Relaxed structures: WMoIrAg

A uniaxial stress strained WMoIrAg along [100]. Positive strain is tensile. Indices refer to the conventional cell of the ordered crystal (Pmm2). The atoms and the rest of the lattice relaxed, so that the only stress is the imposed one.

WMoIrAg (Pmm2), -1.6% uniaxial strain along [100], relaxed in LDA (VASP):
{"group": "Pmm2", "cell": {"a": 2.694, "b": 4.461, "c": 4.913}, "sites": [["Ag", "1d", 0.5, 0.5, 0.3391], ["Ir", "1c", 0.5, 0, 0.6642], ["Mo", "1a", 0, 0, 0.1605], ["W", "1b", 0, 0.5, 0.8362]]}

WMoIrAg (Pmm2), -0.8% uniaxial strain along [100], relaxed in LDA (VASP):
{"group": "Pmm2", "cell": {"a": 2.716, "b": 4.453, "c": 4.902}, "sites": [["Ag", "1d", 0.5, 0.5, 0.3384], ["Ir", "1c", 0.5, 0, 0.6648], ["Mo", "1a", 0, 0, 0.1609], ["W", "1b", 0, 0.5, 0.8359]]}

WMoIrAg (Pmm2), +0.8% uniaxial strain along [100], relaxed in LDA (VASP):
{"group": "Pmm2", "cell": {"a": 2.76, "b": 4.437, "c": 4.879}, "sites": [["Ag", "1d", 0.5, 0.5, 0.3371], ["Ir", "1c", 0.5, 0, 0.6659], ["Mo", "1a", 0, 0, 0.1617], ["W", "1b", 0, 0.5, 0.8353]]}

WMoIrAg (Pmm2), +1.6% uniaxial strain along [100], relaxed in LDA (VASP):
{"group": "Pmm2", "cell": {"a": 2.781, "b": 4.429, "c": 4.867}, "sites": [["Ag", "1d", 0.5, 0.5, 0.3365], ["Ir", "1c", 0.5, 0, 0.6664], ["Mo", "1a", 0, 0, 0.1621], ["W", "1b", 0, 0.5, 0.835]]}

WMoIrAg (Pmm2), +1.6% uniaxial strain along [100], other dimensions held, relaxed in LDA (VASP):
{"group": "Pmm2", "cell": {"a": 2.781, "b": 4.445, "c": 4.89}, "sites": [["Ag", "1d", 0.5, 0.5, 0.3369], ["Ir", "1c", 0.5, 0, 0.6665], ["Mo", "1a", 0, 0, 0.1615], ["W", "1b", 0, 0.5, 0.8351]]}
